Relaxed structures: GaAs

Shear strain was applied to GaAs between [001] and [110]. The strain is the decrease of the right angle between them, in hundredths of a radian. Only the atoms relaxed in the strained cells.

GaAs (F-43m), relaxed in HSE06 (our DFT code):
{"group": "F-43m", "cell": {"a": 5.683}, "sites": [["As", "4c", 0.25, 0.25, 0.25], ["Ga", "4a", 0, 0, 0]]}

GaAs (F-43m), relaxed in optPBE-vdW (VASP):
{"group": "F-43m", "cell": {"a": 5.774}, "sites": [["As", "4d", 0.25, 0.25, 0.75], ["Ga", "4a", 0, 0, 0]]}

GaAs (F-43m), relaxed in r2SCAN+SOC (our DFT code):
{"group": "F-43m", "cell": {"a": 5.667}, "sites": [["As", "4c", 0.25, 0.25, 0.25], ["Ga", "4a", 0, 0, 0]]}

GaAs (F-43m), relaxed in AM05 (SIESTA):
{"group": "F-43m", "cell": {"a": 5.701}, "sites": [["As", "4c", 0.25, 0.25, 0.25], ["Ga", "4a", 0, 0, 0]]}

GaAs (F-43m), +2.25% shear strain between [001] and [110], relaxed in HSE06 (our DFT code):
{"group": "Cm", "cell": {"a": 6.886, "b": 4.018, "c": 4.019, "beta": 124.4}, "sites": [["As", "2a", 0.2501, 0, 0.7479], ["Ga", "2a", 0.4999, 0.5, 0.0021]]}

GaAs (F-43m), +2.25% shear strain between [001] and [110], relaxed in PBEsol (our DFT code):
{"group": "Cm", "cell": {"a": 6.857, "b": 4.002, "c": 4.002, "beta": 124.4}, "sites": [["As", "2a", 0.2499, 0.5, 0.2522], ["Ga", "2a", 0.0001, 0, 0.9978]]}

GaAs (F-43m), +2.25% shear strain between [001] and [110], relaxed in r2SCAN (our DFT code):
{"group": "Cm", "cell": {"a": 6.867, "b": 4.007, "c": 4.007, "beta": 124.4}, "sites": [["As", "2a", 0.2501, 0, 0.748], ["Ga", "2a", 0.4999, 0.5, 0.002]]}

GaAs (F-43m), +2.25% shear strain between [001] and [110], relaxed in r2SCAN+SOC (our DFT code):
{"group": "Cm", "cell": {"a": 6.867, "b": 4.007, "c": 4.007, "beta": 124.4}, "sites": [["As", "2a", 0.2499, 0.5, 0.252], ["Ga", "2a", 0.0001, 0, 0.998]]}

GaAs (F-43m), +2.25% shear strain between [001] and [110], relaxed in N12-SX (VASP):
{"group": "Cm", "cell": {"a": 6.898, "b": 4.025, "c": 4.026, "beta": 124.4}, "sites": [["As", "2a", 0.25, 0.5, 0.252], ["Ga", "2a", 0, 0, 0.998]]}

GaAs (F-43m), +2.25% shear strain between [001] and [110], relaxed in AM05 (SIESTA):
{"group": "Cm", "cell": {"a": 6.908, "b": 4.031, "c": 4.031, "beta": 124.4}, "sites": [["As", "2a", 0.25, 0, 0.7479], ["Ga", "2a", 0.5, 0.5, 0.0021]]}

GaAs (F-43m), +4.5% shear strain between [001] and [110], relaxed in HSE06 (our DFT code):
{"group": "Cm", "cell": {"a": 6.813, "b": 4.018, "c": 4.019, "beta": 123.54}, "sites": [["As", "2a", 0.2502, 0, 0.746], ["Ga", "2a", 0.4998, 0.5, 0.004]]}

GaAs (F-43m), +4.5% shear strain between [001] and [110], relaxed in PBEsol (our DFT code):
{"group": "Cm", "cell": {"a": 6.784, "b": 4.002, "c": 4.003, "beta": 123.54}, "sites": [["As", "2a", 0.2498, 0.5, 0.2542], ["Ga", "2a", 0.0002, 0, 0.9958]]}

GaAs (F-43m), +4.5% shear strain between [001] and [110], relaxed in r2SCAN (our DFT code):
{"group": "Cm", "cell": {"a": 6.793, "b": 4.007, "c": 4.008, "beta": 123.54}, "sites": [["As", "2a", 0.2502, 0, 0.7461], ["Ga", "2a", 0.4998, 0.5, 0.0039]]}

GaAs (F-43m), +4.5% shear strain between [001] and [110], relaxed in r2SCAN+SOC (our DFT code):
{"group": "Cm", "cell": {"a": 6.793, "b": 4.007, "c": 4.008, "beta": 123.54}, "sites": [["As", "2a", 0.2498, 0.5, 0.2539], ["Ga", "2a", 0.0002, 0, 0.9961]]}

GaAs (F-43m), +4.5% shear strain between [001] and [110], relaxed in N12-SX (VASP):
{"group": "Cm", "cell": {"a": 6.824, "b": 4.025, "c": 4.026, "beta": 123.54}, "sites": [["As", "2a", 0.2498, 0.5, 0.2539], ["Ga", "2a", 0.0002, 0, 0.9961]]}

GaAs (F-43m), +4.5% shear strain between [001] and [110], relaxed in AM05 (SIESTA):
{"group": "Cm", "cell": {"a": 6.834, "b": 4.031, "c": 4.032, "beta": 123.54}, "sites": [["As", "2a", 0.2502, 0, 0.7459], ["Ga", "2a", 0.4998, 0.5, 0.0041]]}

GaAs (F-43m), +6.75% shear strain between [001] and [110], relaxed in HSE06 (our DFT code):
{"group": "Cm", "cell": {"a": 6.739, "b": 4.018, "c": 4.021, "beta": 122.67}, "sites": [["As", "2a", 0.2505, 0, 0.7442], ["Ga", "2a", 0.4995, 0.5, 0.0058]]}

GaAs (F-43m), +6.75% shear strain between [001] and [110], relaxed in PBEsol (our DFT code):
{"group": "Cm", "cell": {"a": 6.711, "b": 4.002, "c": 4.004, "beta": 122.67}, "sites": [["As", "2a", 0.2495, 0.5, 0.2562], ["Ga", "2a", 0.0005, 0, 0.9938]]}

GaAs (F-43m), +6.75% shear strain between [001] and [110], relaxed in r2SCAN (our DFT code):
{"group": "Cm", "cell": {"a": 6.72, "b": 4.007, "c": 4.009, "beta": 122.67}, "sites": [["As", "2a", 0.2505, 0, 0.7442], ["Ga", "2a", 0.4995, 0.5, 0.0058]]}

GaAs (F-43m), +6.75% shear strain between [001] and [110], relaxed in optPBE-vdW (VASP):
{"group": "Cm", "cell": {"a": 6.847, "b": 4.083, "c": 4.085, "beta": 122.67}, "sites": [["As", "2a", 0.2495, 0.5, 0.2556], ["Ga", "2a", 0.0005, 0, 0.9944]]}

GaAs (F-43m), +6.75% shear strain between [001] and [110], relaxed in PBEsol+D3 (GPAW):
{"group": "Cm", "cell": {"a": 6.709, "b": 4.001, "c": 4.003, "beta": 122.67}, "sites": [["As", "2a", 0.2495, 0.5, 0.2568], ["Ga", "2a", 0.0005, 0, 0.9932]]}

GaAs (F-43m), +6.75% shear strain between [001] and [110], relaxed in r2SCAN+SOC (our DFT code):
{"group": "Cm", "cell": {"a": 6.72, "b": 4.007, "c": 4.009, "beta": 122.67}, "sites": [["As", "2a", 0.2495, 0.5, 0.2558], ["Ga", "2a", 0.0005, 0, 0.9942]]}

GaAs (F-43m), +6.75% shear strain between [001] and [110], relaxed in N12-SX (VASP):
{"group": "Cm", "cell": {"a": 6.751, "b": 4.025, "c": 4.028, "beta": 122.67}, "sites": [["As", "2a", 0.2496, 0.5, 0.2557], ["Ga", "2a", 0.0004, 0, 0.9943]]}

GaAs (F-43m), +6.75% shear strain between [001] and [110], relaxed in AM05 (SIESTA):
{"group": "Cm", "cell": {"a": 6.76, "b": 4.031, "c": 4.033, "beta": 122.67}, "sites": [["As", "2a", 0.2505, 0, 0.744], ["Ga", "2a", 0.4995, 0.5, 0.006]]}
